Computed properties of Sr2Ru4CuSb3 (P-4m2)

This crystal was modelled from Sr2Rh4CuSb3 (P-4m2) by replacing Rh by Ru.

Method
r2SCAN: meta-GGA DFT (VASP), gave the structure
HSE06: hybrid DFT (VASP), at the r2SCAN geometry
PBEsol: plane-wave DFT (GPAW), relaxed for itself
SevenNet-l3i5: machine-learned potential, relaxed for itself

Computing times, on virtual CPUs of a shared Intel Xeon server
Method | k-points | One run
r2SCAN (VASP) | 7×7×3 | not given
PBEsol (GPAW) | 7×7×3 | 98 s on 8 CPUs
HSE06 (VASP) | 8×8×4 | not given
SevenNet-l3i5 | n/a | under 1 s on 1 CPU
PBEsol+DMFT (w2dynamics) | 8×8×4 | not given
One run is the wall time to compute the 10-atom cell from scratch, at fixed geometry with those k-points, plus any analysis of its bands, orbitals and charges, which differs between methods. HSE06 (VASP) takes its exact exchange from every second k-point along each axis. DMFT's k-points and times are for primitive cells, which can have fewer atoms, and one run covers its bands and all the iterations of its loop.

HSE06 tends to make a metal's bands too wide and its moments too large, so a GGA is often nearer to measurement. The density of states is a broadened average over interpolated bands, and can be 20% or more from the value at the Fermi level itself.

Structure
data_Sr2Ru4CuSb3
_symmetry_space_group_name_H-M 'P-4m2'
_symmetry_Int_Tables_number 115
_cell_length_a 4.473
_cell_length_b 4.473
_cell_length_c 10.498
_cell_angle_alpha 90
_cell_angle_beta 90
_cell_angle_gamma 90
loop_
_atom_site_label
_atom_site_fract_x
_atom_site_fract_y
_atom_site_fract_z
Cu1 0.5 0.5 0.5
Sr1 0 0.5 0.2524
Ru1 0 0 0
Ru2 0.5 0.5 0
Ru3 0.5 0 0.38
Sb1 0 0 0.5
Sb2 0.5 0 0.1286

Properties
Method | Formation energy (eV/atom) | Volume per atom (Å³) | Density of states at E_F (states/eV per atom)
r2SCAN | −0.281 | 21.00 | 0.68
HSE06 | n/a | n/a | 0.35
PBEsol | −0.197 | 20.52 | 0.73
SevenNet-l3i5 | −0.255 | 21.27 | n/a

It has no band gap in r2SCAN, and the states at the Fermi level are mainly Ru d. It has none in HSE06 either. Dynamical mean-field theory (PBEsol+DMFT in w2dynamics; U = 4.7 eV and J = 0.62 eV on Ru d; a static U of 2 eV on Sb p) describes the paramagnet at 600 K. Such results depend on U and J, and some true Mott insulators stay metals. The paramagnet is a Fermi liquid. It has a mass enhancement of 1.2 and no large unscreened d moment.

Stability
At 0 K, SevenNet-l3i5 finds it unstable, with imaginary vibration at the zone centre (down to 26i cm⁻¹).